Relaxed structures: RuCoPtAg

Hydrostatic pressure was applied to RuCoPtAg. The atoms and the lattice relaxed at each pressure.

RuCoPtAg (Pmmm), at 1.5 GPa, spin-polarized, relaxed in PBEsol (VASP):
{"group": "Pmmm", "cell": {"a": 3.728, "b": 3.824, "c": 3.91}, "sites": [["Ag", "1g", 0, 0.5, 0.5], ["Co", "1f", 0.5, 0.5, 0], ["Pt", "1d", 0.5, 0, 0.5], ["Ru", "1a", 0, 0, 0]]}

RuCoPtAg (Pmmm), at 3 GPa, spin-polarized, relaxed in PBEsol (VASP):
{"group": "Pmmm", "cell": {"a": 3.723, "b": 3.813, "c": 3.897}, "sites": [["Ag", "1g", 0, 0.5, 0.5], ["Co", "1f", 0.5, 0.5, 0], ["Pt", "1d", 0.5, 0, 0.5], ["Ru", "1a", 0, 0, 0]]}

RuCoPtAg (Pmmm), at 4.5 GPa, spin-polarized, relaxed in PBEsol (VASP):
{"group": "Pmmm", "cell": {"a": 3.719, "b": 3.803, "c": 3.883}, "sites": [["Ag", "1g", 0, 0.5, 0.5], ["Co", "1f", 0.5, 0.5, 0], ["Pt", "1d", 0.5, 0, 0.5], ["Ru", "1a", 0, 0, 0]]}
